Computed properties of SrMg2AuGa (I4mm)

The starting structure is a calculated one from the Open Quantum Materials Database.

Method
We optimised the atoms and lattice with plane-wave r2SCAN in our DFT code, keeping the symmetry. For comparison we relaxed it with PBEsol (our DFT code).

Computing times, on virtual CPUs of a shared AMD EPYC server
Method | k-points | One run
r2SCAN (our DFT code) | 9×9×9 | 67 s on 1 CPU
PBEsol (our DFT code) | 9×9×9 | 42 s on 1 CPU
MS2 (GPAW) | 9×9×9 | not given
HSE06 (our DFT code) | 7×7×7 | 57 s on 4 CPUs
M06-SX (VASP) | 8×8×8 | not given
One run is the wall time to compute the 5-atom cell from scratch, at fixed geometry with those k-points, plus any analysis of its bands, orbitals and charges, which differs between methods. M06-SX (VASP) takes its exact exchange from every second k-point along each axis.

The plasma energy is the unscreened one, from the bands' slopes on the Fermi surface, which was sampled on a fine grid of its own, and not on the k-mesh. It is not the plasmon's energy, which is shifted by transitions between bands. Among metals that have been measured, Drude fits to optical data mostly come within 10% of such values for simple and noble metals. They are up to about 40% lower for transition metals and their compounds, and lower still for strongly correlated ones. The mean over directions is a root mean square. Spin-orbit coupling can matter with Au: in tests on metals with 5d elements, it lowered the plasma energy by 5% typically and 17% at most. The resistivity is only the part that phonons cause in a perfect, ordered crystal, by the Boltzmann equation with harmonic phonons and no thermal expansion. In tests, half of 74 compounds measured 1.1 to 2 times r2SCAN's value, or 1.2 to 2.1 times PBEsol's, in part from their defects. A quarter measured more, carbides often several times as much, and a few about a third less than was computed. Spin-orbit coupling is left out, and can matter with Au: in tests with Ta, W, Re, Ir and Pt, leaving it out put the resistivity 4 to 36% low. The mean over directions is the inverse of the mean conductivity, and is near a polycrystal's value.

Structure
Tetragonal, I4mm (No. 107), with a = 4.498 Å, c = 11.811 Å
Mg 4b (0, 1/2, 0.2510)
Ga 2a (0, 0, 0.6074)
Sr 2a (0, 0, 0.0020)
Au 2a (0, 0, 0.3885)

Properties
Property | Method and value
Formation energy (eV/atom) | r2SCAN gives −0.513, PBEsol gives −0.473
Volume per atom (Å³) | r2SCAN gives 23.90, PBEsol gives 23.43
Resistivity from phonons at 300 K (mean over directions), in μΩ cm | r2SCAN gives 18.7, PBEsol gives 15.7
Drude plasma energy (mean over directions), in eV | r2SCAN gives 5.49, PBEsol gives 5.65

It has no band gap in r2SCAN. It has none in HSE06 or M06-SX either.

Stability
At 0 K, r2SCAN finds no imaginary vibration in a supercell of 135 atoms.